Relaxed structures: Ga4AlBN6

A uniaxial stress strained Ga4AlBN6 along [0001]. Positive strain is tensile. Indices refer to the conventional cell of the ordered crystal (R3). The atoms and the rest of the lattice relaxed, so that the only stress is the imposed one.

Ga4AlBN6 (R3), -2% uniaxial strain along [0001], relaxed in r2SCAN:
{"group": "R3", "cell": {"a": 5.336, "c": 14.663}, "sites": [["Al", "3a", 0, 0, 0.1735], ["B", "3a", 0, 0, 0.8327], ["Ga", "3a", 0, 0, 0.4967], ["Ga", "9b", 0.014, 0.6779, 0.6678], ["N", "3a", 0, 0, 0.0492], ["N", "3a", 0, 0, 0.3661], ["N", "3a", 0, 0, 0.7217], ["N", "9b", 0.0002, 0.7082, 0.8689]]}

Ga4AlBN6 (R3), -2% uniaxial strain along [0001], relaxed in PBEsol:
{"group": "R3", "cell": {"a": 5.336, "c": 14.649}, "sites": [["Al", "3a", 0, 0, 0.8254], ["B", "3a", 0, 0, 0.1672], ["Ga", "3a", 0, 0, 0.5037], ["Ga", "9b", 0.0025, 0.6542, 0.6656], ["N", "3a", 0, 0, 0.2778], ["N", "3a", 0, 0, 0.6349], ["N", "3a", 0, 0, 0.9504], ["N", "9b", 0.0013, 0.7104, 0.1313]]}

Ga4AlBN6 (R3), -1% uniaxial strain along [0001], relaxed in r2SCAN:
{"group": "R3", "cell": {"a": 5.325, "c": 14.812}, "sites": [["Al", "3a", 0, 0, 0.1724], ["B", "3a", 0, 0, 0.8331], ["Ga", "3a", 0, 0, 0.4965], ["Ga", "9b", 0.0133, 0.6777, 0.6675], ["N", "3a", 0, 0, 0.049], ["N", "3a", 0, 0, 0.367], ["N", "3a", 0, 0, 0.7222], ["N", "9b", 0.0008, 0.7081, 0.8692]]}

Ga4AlBN6 (R3), -1% uniaxial strain along [0001], relaxed in PBEsol:
{"group": "R3", "cell": {"a": 5.324, "c": 14.799}, "sites": [["Al", "3a", 0, 0, 0.1733], ["B", "3a", 0, 0, 0.8331], ["Ga", "3a", 0, 0, 0.4961], ["Ga", "9b", 0.0142, 0.6788, 0.6674], ["N", "3a", 0, 0, 0.0494], ["N", "3a", 0, 0, 0.3662], ["N", "3a", 0, 0, 0.7227], ["N", "9b", 0.043, 0.6673, 0.5357]]}

Ga4AlBN6 (R3), +1% uniaxial strain along [0001], relaxed in r2SCAN:
{"group": "R3", "cell": {"a": 5.304, "c": 15.111}, "sites": [["Al", "3a", 0, 0, 0.8295], ["B", "3a", 0, 0, 0.166], ["Ga", "3a", 0, 0, 0.504], ["Ga", "9b", 0.0016, 0.6561, 0.6665], ["N", "3a", 0, 0, 0.2773], ["N", "3a", 0, 0, 0.6316], ["N", "3a", 0, 0, 0.9513], ["N", "9b", 0.0414, 0.6684, 0.797]]}

Ga4AlBN6 (R3), +1% uniaxial strain along [0001], relaxed in PBEsol:
{"group": "R3", "cell": {"a": 5.303, "c": 15.098}, "sites": [["Al", "3a", 0, 0, 0.8288], ["B", "3a", 0, 0, 0.1661], ["Ga", "3a", 0, 0, 0.5043], ["Ga", "9b", 0.0013, 0.655, 0.6666], ["N", "3a", 0, 0, 0.2766], ["N", "3a", 0, 0, 0.6322], ["N", "3a", 0, 0, 0.951], ["N", "9b", 0.0423, 0.6671, 0.7971]]}

Ga4AlBN6 (R3), +2% uniaxial strain along [0001], relaxed in r2SCAN:
{"group": "R3", "cell": {"a": 5.295, "c": 15.261}, "sites": [["Al", "3a", 0, 0, 0.1697], ["B", "3a", 0, 0, 0.8347], ["Ga", "3a", 0, 0, 0.4957], ["Ga", "9b", 0.0117, 0.6771, 0.6666], ["N", "3a", 0, 0, 0.0486], ["N", "3a", 0, 0, 0.369], ["N", "3a", 0, 0, 0.7228], ["N", "9b", 0.0022, 0.7081, 0.8699]]}

Ga4AlBN6 (R3), +2% uniaxial strain along [0001], relaxed in PBEsol:
{"group": "R3", "cell": {"a": 5.294, "c": 15.247}, "sites": [["Al", "3a", 0, 0, 0.1703], ["B", "3a", 0, 0, 0.8344], ["Ga", "3a", 0, 0, 0.4954], ["Ga", "9b", 0.0124, 0.6781, 0.6665], ["N", "3a", 0, 0, 0.0489], ["N", "3a", 0, 0, 0.3684], ["N", "3a", 0, 0, 0.7236], ["N", "9b", 0.0009, 0.7089, 0.8698]]}

Ga4AlBN6 (R3), +2% uniaxial strain along [0001], other dimensions held, relaxed in r2SCAN:
{"group": "R3", "cell": {"a": 5.314, "c": 15.261}, "sites": [["Al", "3a", 0, 0, 0.1697], ["B", "3a", 0, 0, 0.8346], ["Ga", "3a", 0, 0, 0.4959], ["Ga", "9b", 0.0117, 0.6769, 0.6668], ["N", "3a", 0, 0, 0.0485], ["N", "3a", 0, 0, 0.3689], ["N", "3a", 0, 0, 0.7226], ["N", "9b", 0.0022, 0.7082, 0.8698]]}

Ga4AlBN6 (R3), +2% uniaxial strain along [0001], other dimensions held, relaxed in PBEsol:
{"group": "R3", "cell": {"a": 5.314, "c": 15.247}, "sites": [["Al", "3a", 0, 0, 0.1704], ["B", "3a", 0, 0, 0.8344], ["Ga", "3a", 0, 0, 0.4956], ["Ga", "9b", 0.0124, 0.6779, 0.6667], ["N", "3a", 0, 0, 0.0488], ["N", "3a", 0, 0, 0.3683], ["N", "3a", 0, 0, 0.7234], ["N", "9b", 0.0009, 0.709, 0.8697]]}
